Relaxed structures: YSc4AlN6

One point defect at a time was put into YSc4AlN6: N vacancy (next to 2 Al and 4 Sc); Y-on-Sc antisite (site 2 of 4); Sc vacancy (site 4 of 4). The perfect cell has 24 atoms. Its lattice was held, and the atoms relaxed.

YSc4AlN6 (Cm), relaxed in r2SCAN:
{"group": "Cm", "cell": {"a": 16.493, "b": 3.175, "c": 5.579, "beta": 109.0}, "sites": [["Al", "2a", 0.1734, 0.5, 0.362], ["N", "2a", 0.0856, 0.5, 0.8943], ["N", "2a", 0.0925, 0, 0.4208], ["N", "2a", 0.243, 0, 0.2604], ["N", "2a", 0.2487, 0.5, 0.7384], ["N", "2a", 0.41, 0, 0.0855], ["N", "2a", 0.4146, 0.5, 0.5687], ["Sc", "2a", 0.0014, 0.5, 0.5002], ["Sc", "2a", 0.1673, 0, 0.8324], ["Sc", "2a", 0.33, 0.5, 0.1701], ["Sc", "2a", 0.3306, 0, 0.6627], ["Y", "2a", 0.0031, 0, 0.0045]]}

YSc4AlN6 (Cm), relaxed in PBEsol:
{"group": "Cm", "cell": {"a": 16.399, "b": 3.161, "c": 5.533, "beta": 109.13}, "sites": [["Al", "2a", 0.328, 0, 0.6462], ["N", "2a", 0.0853, 0, 0.4303], ["N", "2a", 0.0898, 0.5, 0.9137], ["N", "2a", 0.251, 0, 0.2601], ["N", "2a", 0.2566, 0.5, 0.7411], ["N", "2a", 0.4083, 0.5, 0.578], ["N", "2a", 0.4131, 0, 0.0994], ["Sc", "2a", 0.1695, 0.5, 0.3374], ["Sc", "2a", 0.1703, 0, 0.8307], ["Sc", "2a", 0.3322, 0.5, 0.1682], ["Sc", "2a", 0.4986, 0, 0.4992], ["Y", "2a", 0.4974, 0.5, 0.9956]]}

A neutral N vacancy (next to 2 Al and 4 Sc) in YSc4AlN6 (Cm), 24-atom cell, relaxed in r2SCAN:
23
Lattice="0 -6.3497 0 1.8946 -3.1749 -5.2473 6.422 -1.5874 5.1735" pbc="T T T"
N 2.898 -4.762 -3.872
N 2.883 -7.938 -3.844
Sc 0.985 -7.934 -2.619
Sc 3.734 -6.301 -2.644
Sc 3.733 -3.225 -2.637
N 1.914 -6.355 -1.381
N 1.919 -3.17 -1.381
N 4.696 -4.759 -1.224
Y 8.256 -7.943 -0.094
Sc 2.81 -4.761 -0.02
Sc 2.786 -1.588 0.009
Al 5.474 -6.247 0.069
Al 5.458 -3.271 0.097
N 6.31 -7.941 1.157
N 3.731 -6.354 1.211
N 6.319 -4.76 1.174
N 3.73 -3.171 1.217
Sc 4.59 -7.937 2.547
Sc 7.358 -6.357 2.546
Sc 4.625 -4.762 2.537
N 5.477 -6.343 3.748
N 5.443 -3.182 3.775
Y 6.394 -1.582 5.147

A neutral N vacancy (next to 2 Al and 4 Sc) in YSc4AlN6 (Cm), 24-atom cell, relaxed in PBEsol:
23
Lattice="0 -6.3212 0 1.8706 -3.1606 -5.2067 6.3817 -1.5803 5.1483" pbc="T T T"
N 2.851 -7.903 -3.809
N 2.867 -4.741 -3.837
Sc 0.971 -7.897 -2.601
Sc 3.704 -6.269 -2.62
Sc 3.703 -3.213 -2.614
N 1.896 -6.327 -1.364
N 1.9 -3.155 -1.365
N 4.65 -4.737 -1.226
Y 8.201 -7.907 -0.074
Al 5.472 -6.232 0.039
Sc 2.792 -4.74 -0.015
Sc 2.768 -1.581 0.013
Al 5.455 -3.246 0.063
N 6.281 -7.904 1.187
N 3.696 -6.327 1.215
N 6.283 -4.739 1.193
N 3.698 -3.156 1.217
Sc 4.552 -7.902 2.531
Sc 7.3 -6.33 2.542
Sc 4.588 -4.739 2.513
N 5.399 -6.313 3.761
N 5.363 -3.17 3.788
Y 6.357 -1.576 5.127

A neutral Y-on-Sc antisite (site 2 of 4) in YSc4AlN6 (Cm), 24-atom cell, relaxed in r2SCAN:
24
Lattice="0 -6.3497 0 1.8946 -3.1749 -5.2473 6.422 -1.5874 5.1735" pbc="T T T"
N 2.894 -4.761 -3.871
N 2.837 -7.938 -3.834
Sc 3.756 -9.524 -2.602
Sc 3.754 -6.351 -2.601
N 1.88 -6.387 -1.418
N 1.886 -3.137 -1.418
N 4.755 -4.761 -1.265
N 4.706 -7.938 -1.224
Y 8.265 -7.93 -0.079
Y 8.247 -4.769 -0.081
Sc 2.819 -7.935 -0.011
Al 5.451 -6.377 0.013
Y 2.811 -4.764 -0.025
Al 5.434 -3.145 0.035
N 6.336 -7.933 1.165
N 6.323 -4.767 1.176
N 3.746 -6.396 1.267
N 3.753 -3.129 1.264
Sc 7.325 -6.35 2.517
Sc 7.348 -3.176 2.536
Sc 4.6 -4.763 2.581
Sc 4.586 -1.587 2.573
N 5.534 -6.34 3.747
N 5.493 -3.185 3.766

A neutral Y-on-Sc antisite (site 2 of 4) in YSc4AlN6 (Cm), 24-atom cell, relaxed in PBEsol:
24
Lattice="0 -6.3212 0 1.8706 -3.1606 -5.2067 6.3817 -1.5803 5.1483" pbc="T T T"
N 2.803 -7.903 -3.8
N 2.859 -4.74 -3.836
Sc 3.728 -9.481 -2.58
Sc 3.726 -6.323 -2.579
N 1.859 -6.358 -1.4
N 1.864 -3.123 -1.399
N 4.716 -4.739 -1.257
N 4.664 -7.902 -1.219
Y 8.208 -7.895 -0.059
Y 8.191 -4.747 -0.061
Sc 2.798 -7.9 -0.006
Al 5.443 -6.343 -0.009
Y 2.795 -4.743 -0.021
Al 5.425 -3.137 0.012
N 6.297 -7.897 1.183
N 6.282 -4.745 1.191
N 3.708 -6.368 1.273
N 3.717 -3.115 1.269
Sc 7.273 -6.321 2.517
Sc 7.29 -3.161 2.531
Sc 4.562 -4.742 2.565
Sc 4.556 -1.579 2.553
N 5.469 -6.312 3.75
N 5.429 -3.171 3.769

A neutral Sc vacancy (site 4 of 4) in YSc4AlN6 (Cm), 24-atom cell, spin-polarized, relaxed in r2SCAN:
23
Lattice="0 -6.3497 0 1.8946 -3.1749 -5.2473 6.422 -1.5874 5.1735" pbc="T T T"
N 2.91 -7.924 -3.869
N 2.866 -4.775 -3.87
Sc 3.867 -9.478 -2.568
Sc 3.843 -6.384 -2.595
N 1.908 -6.346 -1.388
N 1.897 -3.175 -1.403
N 4.698 -4.758 -1.205
N 4.618 -7.932 -1.132
Y 0.027 -6.342 0.01
Sc 2.856 -4.749 0.041
Sc 2.76 -1.603 -0.031
Al 5.333 -6.358 0.093
Al 5.332 -3.172 0.103
N 6.361 -4.764 1.115
N 6.314 -7.949 1.16
N 3.685 -6.412 1.194
N 3.669 -3.112 1.192
Sc 7.343 -9.524 2.507
Sc 7.38 -6.352 2.517
Sc 4.59 -1.597 2.567
N 5.597 -6.457 3.742
N 5.605 -3.07 3.75
Y 6.281 -4.764 5.051

A neutral Sc vacancy (site 4 of 4) in YSc4AlN6 (Cm), 24-atom cell, spin-polarized, relaxed in PBEsol (doubtful):
23
Lattice="0 -6.3212 0 1.8706 -3.1606 -5.2067 6.3817 -1.5803 5.1483" pbc="T T T"
N 2.883 -7.884 -3.835
N 2.843 -4.763 -3.834
Sc 3.808 -6.354 -2.573
Sc 3.833 -9.436 -2.549
N 1.901 -6.318 -1.376
N 1.874 -3.161 -1.388
N 4.657 -4.735 -1.201
N 4.594 -7.898 -1.129
Y 0.023 -6.317 0.015
Sc 2.833 -4.73 0.042
Sc 2.743 -1.592 -0.029
Al 5.335 -6.303 0.085
Al 5.334 -3.182 0.096
N 6.331 -4.74 1.135
N 6.275 -7.91 1.185
N 3.651 -6.384 1.187
N 3.644 -3.095 1.187
Sc 7.296 -6.315 2.509
Sc 7.262 -3.172 2.497
Sc 4.555 -1.581 2.555
N 5.539 -6.433 3.746
N 5.531 -3.054 3.754
Y 6.239 -4.745 5.028
